Relaxed structures: BaCaTi2O6

In BaCaTi2O6, every Ca atom was replaced by Mg, Sr or Pb. Each began in the structure of BaCaTi2O6, and the atoms and the lattice relaxed within its symmetry.

BaCaTi2O6 (Amm2), relaxed in PBE (VASP):
{"group": "Amm2", "cell": {"a": 7.848, "b": 5.647, "c": 5.73}, "sites": [["Ba", "2b", 0.5, 0, 0.9994], ["Ca", "2a", 0, 0, 0.9515], ["O", "2a", 0, 0, 0.5347], ["O", "2b", 0.5, 0, 0.5141], ["O", "8f", 0.2368, 0.2492, 0.2726], ["Ti", "4c", 0.2421, 0, 0.4838]]}

BaMgTi2O6 (Amm2), unstable to distortion according to a learned potential, relaxed in PBE (VASP):
{"group": "Amm2", "cell": {"a": 7.628, "b": 5.622, "c": 6.075}, "sites": [["Ba", "2b", 0.5, 0, 0.9986], ["Mg", "2a", 0, 0, 0.8604], ["O", "2a", 0, 0, 0.5414], ["O", "2b", 0.5, 0, 0.5218], ["O", "8f", 0.2298, 0.2414, 0.7953], ["Ti", "4c", 0.2406, 0, 0.4772]]}

BaSrTi2O6 (Amm2), relaxed in PBE (VASP):
{"group": "Amm2", "cell": {"a": 7.918, "b": 5.692, "c": 5.727}, "sites": [["Ba", "2b", 0.5, 0, 0.9977], ["O", "2a", 0, 0, 0.5226], ["O", "2b", 0.5, 0, 0.5128], ["O", "8f", 0.2414, 0.2458, 0.2676], ["Sr", "2a", 0, 0, 0.9876], ["Ti", "4c", 0.2447, 0, 0.4834]]}

BaSrTi2O6 (Amm2), held on the lattice of BaCaTi2O6, relaxed in PBE (VASP):
{"group": "Amm2", "cell": {"a": 7.848, "b": 5.647, "c": 5.73}, "sites": [["Ba", "2b", 0.5, 0, 0.9982], ["O", "2a", 0, 0, 0.5227], ["O", "2b", 0.5, 0, 0.5133], ["O", "8f", 0.2414, 0.2464, 0.2665], ["Sr", "2a", 0, 0, 0.9888], ["Ti", "4c", 0.245, 0, 0.4844]]}
